Relaxed structures: Mn2Fe3

A uniaxial stress strained Mn2Fe3 along [010]. Positive strain is tensile. Indices refer to the conventional cell of the ordered crystal (Fmmm). On the cubic axes of the simpler crystal in which Mn and Fe aren't told apart, [010] is of the type <110>. The atoms and the rest of the lattice relaxed, so that the only stress is the imposed one.

Mn2Fe3 (Fmmm), -2.4% uniaxial strain along [010], spin-polarized, relaxed in PBEsol:
{"group": "Fmmm", "cell": {"a": 2.825, "b": 3.826, "c": 19.708}, "sites": [["Fe", "4b", 0, 0, 0.5], ["Fe", "8i", 0, 0, 0.101], ["Mn", "8i", 0, 0, 0.2984]]}

Mn2Fe3 (Fmmm), -1.2% uniaxial strain along [010], spin-polarized, relaxed in PBEsol:
{"group": "Fmmm", "cell": {"a": 2.794, "b": 3.873, "c": 19.746}, "sites": [["Fe", "4b", 0, 0, 0.5], ["Fe", "8i", 0, 0, 0.1009], ["Mn", "8i", 0, 0, 0.2985]]}

Mn2Fe3 (Fmmm), +1.2% uniaxial strain along [010], spin-polarized, relaxed in PBEsol:
{"group": "Fmmm", "cell": {"a": 2.747, "b": 3.967, "c": 19.79}, "sites": [["Fe", "4b", 0, 0, 0.5], ["Fe", "8i", 0, 0, 0.1008], ["Mn", "8i", 0, 0, 0.2985]]}

Mn2Fe3 (Fmmm), +2.4% uniaxial strain along [010], spin-polarized, relaxed in PBEsol:
{"group": "Fmmm", "cell": {"a": 2.73, "b": 4.014, "c": 19.795}, "sites": [["Fe", "4b", 0, 0, 0.5], ["Fe", "8i", 0, 0, 0.1008], ["Mn", "8i", 0, 0, 0.2984]]}

Mn2Fe3 (Fmmm), +2.4% uniaxial strain along [010], other dimensions held, spin-polarized, relaxed in PBEsol:
{"group": "Fmmm", "cell": {"a": 2.768, "b": 4.014, "c": 19.776}, "sites": [["Fe", "4b", 0, 0, 0.5], ["Fe", "8i", 0, 0, 0.1009], ["Mn", "8i", 0, 0, 0.2983]]}
